Relaxed structures: Sr2PtZn3Ge4

One point defect at a time was put into Sr2PtZn3Ge4: Zn vacancy (5-fold site); Ge-on-Zn antisite (5-fold site). The perfect cell has 30 atoms. Its lattice was held, and the atoms relaxed.

A neutral Zn vacancy (5-fold site) in Sr2PtZn3Ge4 (P-4m2), 30-atom cell, relaxed in r2SCAN:
29
Lattice="-4.3916 4.3916 0 -4.3916 -8.7832 0 0 0 10.414" pbc="T T T"
Pt -4.388 -4.262 0.012
Zn -6.372 -2.171 0.008
Zn -2.411 2.171 0.008
Pt -4.395 4.262 0.012
Ge -6.587 -4.392 1.277
Ge -6.584 -0.002 1.315
Ge -2.199 0.002 1.315
Sr -4.392 -6.587 2.491
Sr -4.38 -2.192 2.652
Sr -4.403 2.192 2.652
Zn -6.587 -4.392 3.804
Zn -2.23 -4.442 3.843
Zn -2.161 0.05 3.843
Ge -4.358 -8.603 5.247
Ge -4.425 -4.572 5.247
Ge -2.196 -2.196 5.173
Ge -4.392 0 5.166
Ge -6.374 -6.552 5.281
Ge -6.801 -2.231 5.281
Zn -4.443 -2.247 6.471
Zn -4.341 2.247 6.471
Sr -2.225 -4.425 7.793
Sr -2.166 0.033 7.793
Sr -6.587 -4.392 7.87
Ge -4.327 -2.147 8.978
Ge -4.456 2.147 8.978
Ge -4.392 -6.587 9.424
Zn -2.196 -2.196 10.403
Pt -4.392 0 10.396

A neutral Zn vacancy (5-fold site) in Sr2PtZn3Ge4 (P-4m2), 30-atom cell, relaxed in PBEsol:
29
Lattice="-4.3578 4.3578 0 -4.3578 -8.7156 0 0 0 10.345" pbc="T T T"
Pt -4.344 -4.237 -0.001
Zn -6.352 -2.153 0.001
Zn -2.363 2.153 0.001
Pt -4.371 4.237 -0.001
Ge -6.537 -4.358 1.268
Ge -6.533 -0.002 1.318
Ge -2.182 0.002 1.318
Sr -4.358 -6.537 2.472
Sr -4.349 -2.177 2.626
Sr -4.367 2.177 2.626
Zn -6.537 -4.358 3.77
Zn -2.214 -4.412 3.815
Zn -2.144 0.055 3.815
Ge -2.179 -2.179 5.139
Ge -4.358 0 5.134
Ge -4.322 -8.551 5.221
Ge -4.394 -4.523 5.221
Ge -6.323 -6.502 5.263
Ge -6.75 -2.214 5.263
Zn -4.41 -2.224 6.44
Zn -4.306 2.224 6.44
Sr -2.204 -4.383 7.747
Sr -2.154 0.026 7.747
Sr -6.537 -4.358 7.826
Ge -4.297 -2.128 8.922
Ge -4.419 2.128 8.922
Ge -4.358 -6.537 9.287
Zn -2.179 -2.179 10.344
Pt -4.358 0 10.335

A neutral Ge-on-Zn antisite (5-fold site) in Sr2PtZn3Ge4 (P-4m2), 30-atom cell, relaxed in r2SCAN:
30
Lattice="-4.3916 4.3916 0 -4.3916 -8.7832 0 0 0 10.414" pbc="T T T"
Pt -4.466 -4.297 0.013
Zn -6.469 -2.255 0.013
Zn -2.196 -2.196 0.002
Zn -2.314 2.255 0.013
Pt -4.317 4.297 0.013
Ge -2.224 -4.421 1.276
Ge -2.167 0.03 1.276
Ge -6.587 -4.392 1.394
Sr -4.392 -6.587 2.573
Sr -4.368 -2.172 2.561
Sr -4.415 2.172 2.561
Zn -6.584 0.005 3.798
Zn -2.199 -0.005 3.798
Zn -6.587 -4.392 3.886
Ge -4.36 -4.359 5.194
Ge -6.558 -2.165 5.199
Ge -2.196 -2.196 5.195
Ge -4.392 0 5.194
Ge -0.032 -0.033 5.194
Ge -2.225 2.165 5.199
Ge -4.392 -6.587 6.591
Zn -4.367 -2.169 6.576
Zn -4.416 2.169 6.576
Sr -6.587 -4.392 7.819
Sr -2.208 -4.399 7.85
Sr -2.184 0.007 7.85
Ge -4.346 -2.166 9.051
Ge -4.438 2.166 9.051
Ge -4.392 -6.587 9.276
Pt -4.392 0 10.388

A neutral Ge-on-Zn antisite (5-fold site) in Sr2PtZn3Ge4 (P-4m2), 30-atom cell, relaxed in PBEsol:
30
Lattice="-4.3578 4.3578 0 -4.3578 -8.7156 0 0 0 10.345" pbc="T T T"
Pt -4.429 -4.261 0.011
Zn -6.416 -2.239 0.011
Zn -2.179 -2.179 0.006
Zn -2.299 2.239 0.011
Pt -4.286 4.261 0.011
Ge -2.208 -4.391 1.269
Ge -2.149 0.033 1.269
Ge -6.537 -4.358 1.392
Sr -4.335 -2.155 2.546
Sr -4.381 2.155 2.546
Sr -4.358 -6.537 2.556
Zn -6.534 0.005 3.764
Zn -2.182 -0.005 3.764
Zn -6.537 -4.358 3.857
Ge -4.327 -4.327 5.16
Ge -2.179 -2.179 5.157
Ge -6.508 -2.149 5.164
Ge -4.358 0 5.156
Ge -0.031 -0.031 5.16
Ge -2.207 2.149 5.164
Zn -4.334 -2.153 6.534
Zn -4.382 2.153 6.534
Ge -4.358 -6.537 6.577
Sr -6.537 -4.358 7.766
Sr -2.19 -4.365 7.794
Sr -2.167 0.007 7.794
Ge -4.308 -2.146 8.984
Ge -4.408 2.146 8.984
Ge -4.358 -6.537 9.221
Pt -4.358 0 10.324
